In6HgTe4 (P-1)

The starting structure is a calculated one from the Alexandria database (agm006095219).

Method
We optimised the atoms and lattice with plane-wave r2SCAN in our DFT code, keeping the symmetry. For comparison we relaxed it with PBEsol (our DFT code) and the machine-learned potential MACE-MPA-0.

Computing times, on virtual CPUs of a shared AMD EPYC server
Method | k-points | One run
r2SCAN (our DFT code) | 6×6×4 | 2 min on 2 CPUs
r2SCAN (VASP) | 6×6×4 | not given
PBEsol (our DFT code) | 6×6×4 | 2.4 min on 1 CPU
MS-PBEl (VASP) | 6×6×4 | not given
r2SCAN+SOC (our DFT code) | 6×6×4 | 1.9 min on 8 CPUs
HSE12 (VASP) | 3×3×2 | not given
HSE06 (our DFT code) | 3×3×2 | 56 s on 2 CPUs
MACE-MPA-0 | n/a | under 1 s on 1 CPU
One run is the wall time to compute the 11-atom cell from scratch, at fixed geometry with those k-points, plus any analysis of its bands, orbitals and charges, which differs between methods.

The density of states is a broadened average over interpolated bands, and can be 20% or more from the value at the Fermi level itself.

Properties
Property | Method and value
Formation energy (eV/atom) | r2SCAN gives −0.238, PBEsol gives −0.159, MACE-MPA-0 gives −0.209
Volume per atom (Å³) | r2SCAN gives 31.34, PBEsol gives 29.84, MACE-MPA-0 gives 32.78
Bulk modulus (GPa) | PBEsol gives 36, MACE-MPA-0 gives 24
Density of states within 0.4 eV of E_F (states/eV per atom) | r2SCAN gives 0.32, PBEsol gives 0.36
Shear modulus (GPa) | PBEsol gives 12, MACE-MPA-0 gives 8
Debye temperature from elasticity (K) | PBEsol gives 141, MACE-MPA-0 gives 114
Highest phonon at Γ (cm⁻¹) | PBEsol gives 130, MACE-MPA-0 gives 112

It has no band gap in r2SCAN, and the states at the Fermi level are mainly In s and Te p.

Stability
At 0 K, PBEsol finds no imaginary vibration at the zone centre.

Structure
{"space_group": "P-1 (No. 2)", "abc_angstrom": [6.445, 6.455, 8.639], "angles": [104.35, 94.75, 95.16], "sites": [["In", "2i", 0.0209, 0.799, 0.6602], ["In", "2i", 0.4751, 0.684, 0.3317], ["In", "2i", 0.6875, 0.3199, 0.0152], ["Te", "2i", 0.4749, 0.186, 0.3067], ["Te", "2i", 0.0374, 0.3221, 0.7019], ["Hg", "1a", 0, 0, 0]]}